Relaxed structures: AgCuAl2

One point defect at a time was put into AgCuAl2: Cu vacancy; Ag vacancy. The perfect cell has 32 atoms. Its lattice was held, and the atoms relaxed.

AgCuAl2 (P2/m), relaxed in PBE:
{"group": "P2/m", "cell": {"a": 4.614, "b": 2.92, "c": 4.898, "beta": 111.02}, "sites": [["Ag", "1g", 0.5, 0, 0.5], ["Al", "1a", 0, 0, 0], ["Al", "1f", 0, 0.5, 0.5], ["Cu", "1e", 0.5, 0.5, 0]]}

A neutral Cu vacancy in AgCuAl2 (P2/m), 32-atom cell, relaxed in PBE:
{"group": "C2/m", "cell": {"a": 10.782, "b": 11.681, "c": 9.227, "beta": 122.0}, "sites": [["Ag", "8j", 0.241, 0.1243, 0.2396], ["Ag", "8j", 0.249, 0.1249, 0.7444], ["Al", "4e", 0.25, 0.25, 0], ["Al", "4f", 0.25, 0.25, 0.5], ["Al", "4i", 0.2461, 0, 0.4909], ["Al", "4i", 0.2471, 0.5, 0.0027], ["Al", "8j", 0.0004, 0.3772, 0.255], ["Al", "8j", 0.0009, 0.1295, 0.7477], ["Cu", "2b", 0, 0.5, 0], ["Cu", "2c", 0, 0, 0.5], ["Cu", "2d", 0, 0.5, 0.5], ["Cu", "4g", 0, 0.26, 0], ["Cu", "4h", 0, 0.2537, 0.5]]}

A neutral Ag vacancy in AgCuAl2 (P2/m), 32-atom cell, relaxed in PBE:
{"group": "C2/m", "cell": {"a": 10.782, "b": 11.681, "c": 9.227, "beta": 122.0}, "sites": [["Ag", "2a", 0, 0, 0], ["Ag", "2c", 0, 0, 0.5], ["Ag", "2d", 0, 0.5, 0.5], ["Ag", "4g", 0, 0.253, 0], ["Ag", "4h", 0, 0.2537, 0.5], ["Al", "4e", 0.25, 0.25, 0], ["Al", "4f", 0.25, 0.25, 0.5], ["Al", "4i", 0.2439, 0.5, 0.0041], ["Al", "4i", 0.2484, 0.5, 0.4943], ["Al", "8j", 0.0007, 0.379, 0.2419], ["Al", "8j", 0.0007, 0.1253, 0.2515], ["Cu", "8j", 0.2492, 0.1243, 0.252], ["Cu", "8j", 0.2495, 0.3741, 0.2478]]}
